Computed properties of Nb2Mn3Ge (R-3m)

The starting structure is a calculated one from the Alexandria database (agm005680119).

r2SCAN: meta-GGA DFT (our DFT code), gave the structure
HSE06: hybrid DFT (our DFT code), relaxed for itself
PBEsol: plane-wave DFT (our DFT code), relaxed for itself
PBEsol+SOC: plane-wave DFT (VASP), at the r2SCAN geometry

Computing times, on virtual CPUs of a shared AMD EPYC server
Method | k-points | One run
r2SCAN (our DFT code) | 9×9×9 | 86 s on 1 CPU
PBEsol (our DFT code) | 9×9×9 | 60 s on 1 CPU
PBEsol+SOC (VASP) | 9×9×9 | not given
mBEEF (VASP) | 9×9×9 | not given
r2SCAN+rVV10 (our DFT code) | 9×9×9 | 71 s on 1 CPU
HISS (our DFT code) | 7×7×7 | 64 s on 8 CPUs
HSE06 (our DFT code) | 7×7×7 | 63 s on 8 CPUs
PBEsol+DMFT (w2dynamics) | 10×10×10 | not given
One run is the wall time to compute the 6-atom cell from scratch, at fixed geometry with those k-points, plus any analysis of its bands, orbitals and charges, which differs between methods. DMFT's k-points and times are for primitive cells, which can have fewer atoms, and one run covers its bands and all the iterations of its loop.

r2SCAN tends to overstate a metal's moments. The formation energy's elemental references include antiferromagnetic fcc Mn. HSE06 tends to make a metal's bands too wide and its moments too large, so a GGA is often nearer to measurement. The density of states is a broadened average over interpolated bands, and can be 20% or more from the value at the Fermi level itself. Bulk Nb2Mn3Ge was computed with parallel spins. At its relaxed geometry under PBEsol, one antiparallel start ends within 15 meV per magnetic atom, so the true order is left open. That test may not hold for r2SCAN, which finds much larger moments.

Formation energy (eV/atom): r2SCAN gives −0.186, PBEsol gives −0.308
Spin moment per atom (μB): r2SCAN gives 0.82, HSE06 gives 1.97, PBEsol gives 0.48, PBEsol+SOC gives 0.52
Volume per atom (Å³): r2SCAN gives 14.17, PBEsol gives 13.35
Bulk modulus (GPa): PBEsol gives 231
Density of states at E_F (states/eV per atom): r2SCAN gives 0.76, HSE06 gives 0.52, PBEsol gives 1.02, PBEsol+SOC gives 0.98
Shear modulus (GPa): PBEsol gives 101

It has no band gap in r2SCAN. It has none in HISS or HSE06 either. The machine-learned potential MACE-MPA-0 disagrees on the shear modulus, giving 65 GPa. Dynamical mean-field theory (PBEsol+DMFT in w2dynamics; U = 6 eV and J = 0.76 eV on Mn d; U = 3 eV and J = 0.48 eV on Nb d) describes the paramagnet at 600 K. Such results depend on U and J. The paramagnet is a metal whose quasiparticles are damped, so its mass enhancement is rough. It has a mass enhancement of 2.9 and unscreened d moments of up to 1.4 μB.

At 0 K, r2SCAN finds no imaginary vibration at the zone centre.

The crystal is trigonal (R-3m). Its primitive cell in POSCAR format:
Nb2Mn3Ge
1.0
2.4671 1.4244 4.0311
-2.4671 1.4244 4.0311
0 -2.8488 4.0311
Mn Ge Nb
3 1 2
Direct
0 0 0.5
0.5 0 0
0 0.5 0
0 0 0
0.3758 0.3758 0.3758
0.6242 0.6242 0.6242